Relaxed structures: Y2Sc3In2N7

The amount of O in Y2Sc3In2N7 was varied, by putting it in place of one N atom (next to 5 Sc and 1 Y) in cells of 28 and 14 atoms. In each cell the atoms and the lattice relaxed.

Y2Sc3In2N7 (I4mm), relaxed in PBEsol (VASP):
{"group": "I4mm", "cell": {"a": 3.295, "c": 32.364}, "sites": [["In", "2a", 0, 0, 0.2826], ["In", "2a", 0, 0, 0.8538], ["N", "2a", 0, 0, 0.074], ["N", "2a", 0, 0, 0.2122], ["N", "2a", 0, 0, 0.3537], ["N", "2a", 0, 0, 0.5008], ["N", "2a", 0, 0, 0.6468], ["N", "2a", 0, 0, 0.7836], ["N", "2a", 0, 0, 0.932], ["Sc", "2a", 0, 0, 0.0006], ["Sc", "2a", 0, 0, 0.1455], ["Sc", "2a", 0, 0, 0.7132], ["Y", "2a", 0, 0, 0.4279], ["Y", "2a", 0, 0, 0.5732]]}

O substituting for N (next to 5 Sc and 1 Y) in Y2Sc3In2N7 (I4mm), 7.14% O, relaxed in r2SCAN (VASP):
28
Lattice="-3.3173 3.3173 0 -3.3141 -3.3141 0 1.657 1.657 16.2428" pbc="T T T"
Y -1.657 -1.657 2.335
N -3.316 0.002 2.278
N 0 0 2.281
Y -1.659 1.659 2.333
In -3.316 0.002 4.729
In 0 0 4.721
N -1.657 -1.657 4.778
N -1.659 1.659 4.78
In -1.657 -1.657 7.04
N -3.316 0.002 7.033
In -1.659 1.659 7.04
N 0 0 7.057
Sc 0 0 9.236
Sc -3.316 0.002 9.314
N -1.657 -1.657 9.351
N -1.659 1.659 9.355
Sc -1.657 -1.657 11.524
N -3.316 0.002 11.472
O 0 0 11.464
Sc -1.659 1.659 11.522
N -1.657 -1.657 13.786
N -1.659 1.659 13.795
Y -3.316 0.002 13.862
Y 0 0 13.896
Sc -1.657 -1.657 16.232
N -3.316 0.002 16.227
N 0 0 16.214
Sc -1.659 1.659 16.23

O substituting for N (next to 5 Sc and 1 Y) in Y2Sc3In2N7 (I4mm), 7.14% O, relaxed in PBEsol (VASP):
28
Lattice="-3.2938 3.2938 0 -3.2909 -3.2909 0 1.6455 1.6455 16.143" pbc="T T T"
N -3.292 0.001 2.236
N 0 0 2.242
Y -1.645 -1.645 2.316
Y -1.647 1.647 2.313
N -1.645 -1.645 4.738
In -3.292 0.001 4.692
In 0 0 4.685
N -1.647 1.647 4.74
In -1.645 -1.645 7.004
N -3.292 0.001 6.99
N 0 0 7.016
In -1.647 1.647 7.005
Sc 0 0 9.19
N -1.645 -1.645 9.308
Sc -3.292 0.001 9.268
N -1.647 1.647 9.312
N -3.292 0.001 11.408
O 0 0 11.403
Sc -1.645 -1.645 11.462
Sc -1.647 1.647 11.462
N -1.645 -1.645 13.704
N -1.647 1.647 13.705
Y -3.292 0.001 13.78
Y 0 0 13.811
Sc -1.645 -1.645 16.132
N -3.292 0.001 16.124
N 0 0 16.111
Sc -1.647 1.647 16.132

O substituting for N (next to 5 Sc and 1 Y) in Y2Sc3In2N7 (I4mm), 14.3% O, relaxed in r2SCAN (VASP):
14
Lattice="0 -3.3167 0 -3.3167 0 0 1.6583 -1.6583 -16.2038" pbc="T T T"
Y 0 -3.317 -13.887
N -1.658 -1.658 -13.914
In -1.658 -1.658 -11.503
N 0 -3.317 -11.426
In 0 -3.317 -9.182
N -1.658 -1.658 -9.157
Sc -1.658 -1.658 -6.966
N 0 -3.317 -6.854
O -1.658 -1.658 -4.765
Sc 0 -3.317 -4.691
N 0 -3.317 -2.468
Y -1.658 -1.658 -2.354
Sc 0 -3.317 -0.023
N -1.658 -1.658 -0.032

O substituting for N (next to 5 Sc and 1 Y) in Y2Sc3In2N7 (I4mm), 14.3% O, relaxed in PBEsol (VASP):
14
Lattice="0 -3.2947 0 -3.2947 0 0 1.6473 -1.6473 -16.0977" pbc="T T T"
Y 0 -3.295 -13.805
N -1.647 -1.647 -13.848
N 0 -3.295 -11.359
In -1.647 -1.647 -11.437
In 0 -3.295 -9.115
N -1.647 -1.647 -9.092
Sc -1.647 -1.647 -6.908
N 0 -3.295 -6.795
Sc 0 -3.295 -4.652
O -1.647 -1.647 -4.728
N 0 -3.295 -2.446
Y -1.647 -1.647 -2.339
Sc 0 -3.295 -0.027
N -1.647 -1.647 -0.035
